Relaxed structures: MoS2

In a sheet of MoS2, every S atom was replaced by Se or Te. Each began in the structure of MoS2, and the atoms and the in-plane lattice relaxed within its symmetry.

A sheet of MoSe2, held on the lattice of MoS2, relaxed in PBEsol (Quantum ESPRESSO):
3
Lattice="3.1381 0 0 -1.5691 2.7177 0 0 0 16.1259" pbc="T T F"
Se 1.569 0.906 6.35
Mo 0 0 8.063
Se 1.569 0.906 9.775
